Relaxed structures: Al6P3As2Sb

One point defect at a time was put into Al6P3As2Sb: Sb-on-Al antisite (site 2 of 6); As-on-P antisite (site 2 of 3). The perfect cell has 72 atoms. Its lattice was held, and the atoms relaxed.

Al6P3As2Sb (Cm), relaxed in HSE06:
{"group": "Cm", "cell": {"a": 13.277, "b": 4.0, "c": 11.312, "beta": 115.3}, "sites": [["Al", "2a", 0.0045, 0, 0.4984], ["Al", "2a", 0.1646, 0.5, 0.3362], ["Al", "2a", 0.1691, 0.5, 0.8175], ["Al", "2a", 0.3322, 0, 0.6653], ["Al", "2a", 0.3434, 0, 0.1788], ["Al", "2a", 0.4868, 0.5, 0.0034], ["As", "2a", 0.3342, 0.5, 0.2974], ["As", "2a", 0.4978, 0, 0.6184], ["P", "2a", 0.1676, 0, 0.4586], ["P", "2a", 0.3345, 0.5, 0.7868], ["P", "2a", 0.4997, 0, 0.13], ["Sb", "2a", 0.1654, 0, 0.9592]]}

A neutral Sb-on-Al antisite (site 2 of 6) in Al6P3As2Sb (Cm), 72-atom cell, relaxed in HSE06:
72
Lattice="-1.8078 -5.9993 -10.2271 -1.8078 5.9993 -10.2271 13.2775 0 -0.0037" pbc="T T T"
Sb 7.265 0 -20.046
Al -0.139 0 -18.583
P -2.476 0 -18.27
Al 3.601 0 -17.046
As 7.834 -2.002 -16.56
As 1.179 0 -16.553
As 7.834 2.002 -16.56
Al 0.574 -2.036 -15.353
Al 7.105 0 -15.377
Al 0.574 2.036 -15.353
P -1.771 -2.222 -15.058
P -1.771 2.222 -15.058
P 4.768 0 -14.934
Al 4.26 -2.005 -13.669
Sb -2.354 0 -13.651
Al 4.26 2.005 -13.669
As 8.468 -4.005 -13.275
As 1.821 -2.002 -13.27
As 1.821 2.002 -13.27
As 8.468 4.005 -13.275
As 8.221 0 -13.244
Al 1.13 -4.003 -12.056
Al 1.13 4.003 -12.056
Al 7.73 -2.045 -12.034
Al 1.209 0 -12.019
Al 7.73 2.045 -12.034
P -1.178 -4.001 -11.557
P -1.178 4.001 -11.557
P 5.43 -2.017 -11.544
P 5.43 2.017 -11.544
P -1.016 0 -11.295
Al 4.996 -4.01 -10.254
Al 5.059 0 -10.251
Al 4.996 4.01 -10.254
Al -1.59 -2.025 -10.215
Al -1.59 2.025 -10.215
Sb 2.415 -4.007 -9.803
Sb 9.092 -2.005 -9.826
Sb 2.495 0 -9.78
Sb 9.092 2.005 -9.826
Sb 2.415 4.007 -9.803
Al 8.335 -3.998 -8.374
Al 1.71 -1.999 -8.355
Al 8.384 0 -8.374
Al 1.71 1.999 -8.355
Al 8.335 3.998 -8.374
P 5.993 -4.002 -8.053
P 6.053 0 -8.055
P 5.993 4.002 -8.053
P -0.632 -1.998 -8.035
P -0.632 1.998 -8.035
Al 12.061 -3.976 -6.844
Al 5.473 -1.99 -6.819
Al -1.189 0 -6.795
Al 5.473 1.99 -6.819
Al 12.061 3.976 -6.844
As 3.059 -1.978 -6.343
As 9.667 0 -6.324
As 3.059 1.978 -6.343
Al 8.985 -1.997 -5.102
Al 2.363 0 -5.099
Al 8.985 1.997 -5.102
P 6.633 -1.998 -4.691
P 0.006 0 -4.691
P 6.633 1.998 -4.691
Al -0.561 -1.951 -3.438
Al 6.078 0 -3.44
Al -0.561 1.951 -3.438
As 3.641 0 -3.039
Al 9.57 0 -1.831
P 7.26 0 -1.329
Al 0.188 0 -0.039

A neutral Sb-on-Al antisite (site 2 of 6) in Al6P3As2Sb (Cm), 72-atom cell, relaxed in PBEsol:
72
Lattice="-1.8113 -5.9948 -10.2128 -1.8113 5.9948 -10.2128 13.2566 0 0.0047" pbc="T T T"
Sb 7.243 0 -20.012
Al -0.155 0 -18.55
P -2.492 0 -18.241
Al 3.583 0 -17.017
As 7.812 -2.001 -16.527
As 1.167 0 -16.525
As 7.812 2.001 -16.527
Al 7.083 0 -15.352
Al 0.565 -2.034 -15.329
Al 0.565 2.034 -15.329
P -1.778 -2.222 -15.035
P -1.778 2.222 -15.035
P 4.749 0 -14.908
Al 4.249 -2.003 -13.647
Sb -2.363 0 -13.637
Al 4.249 2.003 -13.647
As 1.815 -2.002 -13.252
As 1.815 2.002 -13.252
As 8.449 -4.003 -13.249
As 8.195 0 -13.217
As 8.449 4.003 -13.249
Al 1.121 -4 -12.041
Al 7.71 -2.046 -12.011
Al 1.202 0 -12.009
Al 7.71 2.046 -12.011
Al 1.121 4 -12.041
P -1.186 -3.999 -11.541
P 5.41 -2.016 -11.523
P 5.41 2.016 -11.523
P -1.186 3.999 -11.541
P -1.028 0 -11.296
Al 4.985 -4.008 -10.235
Al -1.588 -2.025 -10.206
Al 5.051 0 -10.234
Al -1.588 2.025 -10.206
Al 4.985 4.008 -10.235
Sb 2.404 -4.004 -9.788
Sb 9.076 -2.002 -9.807
Sb 2.483 0 -9.767
Sb 9.076 2.002 -9.807
Sb 2.404 4.004 -9.788
Al 8.317 -3.994 -8.354
Al 8.368 0 -8.351
Al 8.317 3.994 -8.354
Al 1.7 -1.997 -8.337
Al 1.7 1.997 -8.337
P 5.975 -4 -8.035
P -0.64 -1.996 -8.023
P 6.036 0 -8.038
P -0.64 1.996 -8.023
P 5.975 4 -8.035
Al 12.035 -3.975 -6.825
Al 5.461 -1.988 -6.805
Al -1.19 0 -6.785
Al 5.461 1.988 -6.805
Al 12.035 3.975 -6.825
As 3.051 -1.975 -6.329
As 9.652 0 -6.304
As 3.051 1.975 -6.329
Al 8.968 -1.996 -5.087
Al 2.355 0 -5.087
Al 8.968 1.996 -5.087
P 6.618 -1.996 -4.68
P 0.002 0 -4.683
P 6.618 1.996 -4.68
Al -0.562 -1.948 -3.43
Al 6.068 0 -3.432
Al -0.562 1.948 -3.43
As 3.637 0 -3.033
Al 9.552 0 -1.824
P 7.244 0 -1.322
Al 0.194 0 -0.039

A neutral Sb-on-Al antisite (site 2 of 6) in Al6P3As2Sb (Cm), 72-atom cell, relaxed in r2SCAN:
72
Lattice="-1.8108 -6.0032 -10.2341 -1.8108 6.0032 -10.2341 13.2806 0 -0.0002" pbc="T T T"
Sb 7.261 0 -20.058
Al -0.144 0 -18.592
P -2.483 0 -18.281
Al 3.593 0 -17.055
As 7.83 -2.003 -16.568
As 1.173 0 -16.563
As 7.83 2.003 -16.568
Al 0.573 -2.037 -15.363
Al 7.102 0 -15.387
Al 0.573 2.037 -15.363
P -1.773 -2.227 -15.069
P -1.773 2.227 -15.069
P 4.764 0 -14.944
Al 4.256 -2.007 -13.677
Sb -2.364 0 -13.656
Al 4.256 2.007 -13.677
As 8.466 -4.008 -13.282
As 1.818 -2.004 -13.28
As 8.205 0 -13.252
As 1.818 2.004 -13.28
As 8.466 4.008 -13.282
Al 1.129 -4.005 -12.067
Al 1.129 4.005 -12.067
Al 7.729 -2.046 -12.044
Al 1.212 0 -12.031
Al 7.729 2.046 -12.044
P -1.18 -4.003 -11.566
P 5.428 -2.019 -11.551
P 5.428 2.019 -11.551
P -1.18 4.003 -11.566
P -1.01 0 -11.299
Al 4.994 -4.013 -10.26
Al 5.059 0 -10.256
Al 4.994 4.013 -10.26
Al -1.591 -2.026 -10.222
Al -1.591 2.026 -10.222
Sb 2.412 -4.009 -9.809
Sb 9.092 -2.005 -9.832
Sb 2.493 0 -9.786
Sb 9.092 2.005 -9.832
Sb 2.412 4.009 -9.809
Al 8.337 -4 -8.376
Al 1.71 -2 -8.357
Al 8.386 0 -8.375
Al 1.71 2 -8.357
Al 8.337 4 -8.376
P 5.992 -4.005 -8.056
P 6.052 0 -8.057
P 5.992 4.005 -8.056
P -0.635 -2 -8.039
P -0.635 2 -8.039
Al 12.059 -3.979 -6.842
Al 5.47 -1.991 -6.82
Al -1.193 0 -6.799
Al 5.47 1.991 -6.82
Al 12.059 3.979 -6.842
As 3.057 -1.979 -6.344
As 9.667 0 -6.324
As 3.057 1.979 -6.344
Al 8.989 -1.999 -5.103
Al 2.366 0 -5.101
Al 8.989 1.999 -5.103
P 6.634 -1.999 -4.693
P 0.005 0 -4.693
P 6.634 1.999 -4.693
Al -0.564 -1.952 -3.44
Al 6.077 0 -3.441
Al -0.564 1.952 -3.44
As 3.642 0 -3.041
Al 9.574 0 -1.833
P 7.263 0 -1.329
Al 0.188 0 -0.039

A neutral As-on-P antisite (site 2 of 3) in Al6P3As2Sb (Cm), 72-atom cell, relaxed in HSE06:
72
Lattice="-1.8078 -5.9993 -10.2271 -1.8078 5.9993 -10.2271 13.2775 0 -0.0037" pbc="T T T"
Sb 7.268 -0.005 -20.042
Al -0.105 0 -18.588
P -2.451 0.007 -18.283
Al 3.643 0.007 -17.038
Al -3.007 2.002 -17.031
As 7.83 -2 -16.558
As 1.222 0.012 -16.56
As 7.846 2.001 -16.555
Al 0.606 -2 -15.337
Al 7.179 0.004 -15.328
Al 0.542 2.002 -15.324
As -1.817 -2 -14.918
P 4.823 0.001 -14.919
P -1.818 2.012 -14.918
Al 4.282 -2 -13.663
Al 4.269 2 -13.668
Al -2.384 0.048 -13.635
As 8.455 -4.009 -13.263
As 1.849 -2 -13.26
As 8.455 0.009 -13.263
As 1.83 2.001 -13.269
As 8.465 4 -13.271
Al 1.137 -4.001 -12.058
Al 7.779 -2 -12.056
Al 1.137 0.002 -12.058
Al 7.761 2.006 -12.053
Al 1.131 4 -12.058
P 5.469 -2 -11.555
P 5.453 2.002 -11.555
P -1.179 4 -11.558
P -1.172 -4.006 -11.548
P -1.172 0.006 -11.548
Al 5.022 -3.999 -10.263
Al -1.613 -2 -10.261
Al 5.022 -0.001 -10.263
Al -1.615 2 -10.263
Al 5.011 4 -10.262
Sb 2.438 -4 -9.81
Sb 9.084 -2 -9.814
Sb 2.438 0 -9.81
Sb 9.076 2.005 -9.815
Sb 2.429 4 -9.811
Al 8.348 -4 -8.368
Al 1.705 -2 -8.361
Al 8.348 0.001 -8.368
Al 1.702 2 -8.361
Al 8.33 4 -8.366
P 6.006 -3.996 -8.053
P 6.006 -0.004 -8.053
P -0.643 1.993 -8.056
P 5.99 4 -8.05
P -0.639 -2 -8.046
Al 12.049 4 -6.859
Al 5.445 -2 -6.807
Al -1.199 -0.002 -6.804
Al 5.451 1.993 -6.811
As 3.018 -2 -6.326
As 9.654 -0.001 -6.328
As 3.03 1.988 -6.333
Al 8.985 -2 -5.1
Al 2.349 -0.002 -5.097
Al 8.987 1.996 -5.1
P 6.628 -2 -4.692
P -0.01 -0.012 -4.691
P 6.631 1.999 -4.692
Al -0.564 -2 -3.438
Al 6.077 0 -3.441
Al -0.576 1.951 -3.407
As 3.638 -0.001 -3.042
Al 9.569 -0.006 -1.826
P 7.261 -0.003 -1.328
Al 0.192 0 -0.036

A neutral As-on-P antisite (site 2 of 3) in Al6P3As2Sb (Cm), 72-atom cell, relaxed in PBEsol:
72
Lattice="-1.8113 -5.9948 -10.2128 -1.8113 5.9948 -10.2128 13.2566 0 0.0047" pbc="T T T"
Sb 7.246 -0.004 -20.009
Al -0.118 0 -18.556
P -2.463 0.008 -18.255
Al 3.627 0.007 -17.01
Al -3.013 2 -17.007
As 7.807 -1.998 -16.526
As 1.211 0.012 -16.532
As 7.825 2 -16.522
Al 0.595 -1.998 -15.313
Al 7.157 0.003 -15.3
Al 0.53 2 -15.3
As -1.825 -1.998 -14.897
P 4.804 0.001 -14.894
P -1.826 2.011 -14.897
Al 4.269 -1.998 -13.641
Al -2.388 0.049 -13.616
Al 4.255 1.999 -13.645
As 8.435 -4.006 -13.239
As 1.841 -1.998 -13.239
As 8.435 0.009 -13.239
As 1.821 2 -13.249
As 8.445 3.997 -13.246
Al 1.128 -3.998 -12.042
Al 7.759 -1.998 -12.035
Al 1.128 0.002 -12.042
Al 7.74 2.005 -12.033
Al 1.12 3.997 -12.042
P -1.179 -4.002 -11.532
P 5.452 -1.998 -11.535
P -1.179 0.006 -11.532
P 5.433 2.001 -11.535
P -1.188 3.997 -11.543
Al 5.013 -3.996 -10.245
Al -1.61 -1.998 -10.248
Al 5.013 -0.001 -10.245
Al -1.614 1.998 -10.249
Al 5 3.997 -10.243
Sb 2.429 -3.996 -9.795
Sb 9.067 -1.998 -9.796
Sb 2.429 0 -9.795
Sb 9.058 2.002 -9.796
Sb 2.418 3.997 -9.796
Al 8.33 -3.996 -8.347
Al 1.696 -1.998 -8.343
Al 8.33 0 -8.347
Al 1.693 1.998 -8.343
Al 8.31 3.997 -8.346
P 5.988 -3.992 -8.036
P -0.646 -1.998 -8.033
P 5.988 -0.004 -8.036
P -0.652 1.99 -8.043
P 5.97 3.997 -8.033
Al 5.432 -1.998 -6.793
Al -1.202 -0.002 -6.794
Al 5.438 1.991 -6.797
Al 12.024 3.997 -6.841
As 3.011 -1.998 -6.311
As 9.636 -0.002 -6.309
As 3.023 1.986 -6.32
Al 8.967 -1.998 -5.085
Al 2.341 -0.002 -5.087
Al 8.969 1.995 -5.087
P 6.613 -1.998 -4.681
P -0.015 -0.013 -4.684
P 6.615 1.997 -4.681
Al -0.565 -1.998 -3.435
Al 6.066 0 -3.433
Al -0.577 1.95 -3.403
As 3.633 -0.002 -3.037
Al 9.552 -0.006 -1.82
P 7.245 -0.003 -1.322
Al 0.198 0 -0.036

A neutral As-on-P antisite (site 2 of 3) in Al6P3As2Sb (Cm), 72-atom cell, relaxed in r2SCAN:
72
Lattice="-1.8108 -6.0032 -10.2341 -1.8108 6.0032 -10.2341 13.2806 0 -0.0002" pbc="T T T"
Sb 7.264 -0.003 -20.053
Al -0.109 0 -18.597
P -2.457 0.007 -18.294
Al 3.636 0.006 -17.046
Al -3.015 2.003 -17.042
As 7.826 -2.001 -16.566
As 1.216 0.011 -16.569
As 7.843 2.003 -16.562
Al 0.602 -2.001 -15.346
Al 7.179 0.003 -15.336
Al 0.54 2.003 -15.334
As -1.821 -2.001 -14.928
P 4.82 0.001 -14.928
P -1.822 2.013 -14.928
Al 4.278 -2.001 -13.671
Al 4.265 2.001 -13.675
Al -2.389 0.046 -13.645
As 8.454 -4.011 -13.272
As 1.845 -2.001 -13.269
As 8.454 0.009 -13.272
As 1.827 2.002 -13.279
As 8.463 4.002 -13.278
Al 1.137 -4.004 -12.068
Al 7.779 -2.001 -12.065
Al 1.137 0.002 -12.068
Al 7.763 2.007 -12.062
Al 1.13 4.002 -12.068
P -1.174 -4.008 -11.557
P 5.469 -2.001 -11.563
P -1.174 0.006 -11.557
P 5.453 2.004 -11.563
P -1.181 4.002 -11.567
Al 5.021 -4.001 -10.269
Al -1.615 -2.001 -10.269
Al 5.021 -0.001 -10.269
Al -1.618 2.001 -10.27
Al 5.011 4.002 -10.267
Sb 2.435 -4.002 -9.816
Sb 9.083 -2.001 -9.818
Sb 2.435 0 -9.816
Sb 9.075 2.004 -9.819
Sb 2.427 4.002 -9.817
Al 8.349 -4.002 -8.368
Al 1.704 -2.001 -8.363
Al 8.349 0 -8.368
Al 1.702 2.001 -8.363
Al 8.331 4.002 -8.368
P 6.004 -3.998 -8.055
P -0.641 -2.001 -8.051
P 6.004 -0.004 -8.055
P -0.646 1.994 -8.06
P 5.989 4.002 -8.053
Al 12.048 4.002 -6.856
Al 5.441 -2.001 -6.809
Al -1.204 -0.002 -6.807
Al 5.447 1.995 -6.812
As 3.016 -2.001 -6.327
As 9.654 -0.002 -6.328
As 3.027 1.99 -6.335
Al 8.989 -2.001 -5.1
Al 2.351 -0.002 -5.1
Al 8.99 1.998 -5.102
P 6.629 -2.001 -4.693
P -0.011 -0.012 -4.694
P 6.631 2 -4.694
Al -0.567 -2.001 -3.441
Al 6.076 0 -3.441
Al -0.578 1.955 -3.411
As 3.638 -0.001 -3.045
Al 9.574 -0.006 -1.828
P 7.264 -0.002 -1.329
Al 0.193 0 -0.036
